Relaxed structures: ZrTiSi2

Hydrostatic pressure was applied to ZrTiSi2. The atoms and the lattice relaxed at each pressure.

ZrTiSi2 (Pmmm), at 3 GPa, relaxed in PBE (VASP):
{"group": "Pmmm", "cell": {"a": 3.77, "b": 3.86, "c": 4.392}, "sites": [["Si", "1f", 0.5, 0.5, 0], ["Si", "1g", 0, 0.5, 0.5], ["Ti", "1a", 0, 0, 0], ["Zr", "1d", 0.5, 0, 0.5]]}

ZrTiSi2 (Pmmm), at 6 GPa, relaxed in PBE (VASP):
{"group": "Pmmm", "cell": {"a": 3.759, "b": 3.853, "c": 4.31}, "sites": [["Si", "1f", 0.5, 0.5, 0], ["Si", "1g", 0, 0.5, 0.5], ["Ti", "1a", 0, 0, 0], ["Zr", "1d", 0.5, 0, 0.5]]}

ZrTiSi2 (Pmmm), at 9 GPa, relaxed in PBE (VASP):
{"group": "Pmmm", "cell": {"a": 3.742, "b": 3.843, "c": 4.251}, "sites": [["Si", "1f", 0.5, 0.5, 0], ["Si", "1g", 0, 0.5, 0.5], ["Ti", "1a", 0, 0, 0], ["Zr", "1d", 0.5, 0, 0.5]]}

ZrTiSi2 (Pmmm), at 12 GPa, relaxed in PBE (VASP):
{"group": "Pmmm", "cell": {"a": 3.723, "b": 3.831, "c": 4.208}, "sites": [["Si", "1f", 0.5, 0.5, 0], ["Si", "1g", 0, 0.5, 0.5], ["Ti", "1a", 0, 0, 0], ["Zr", "1d", 0.5, 0, 0.5]]}
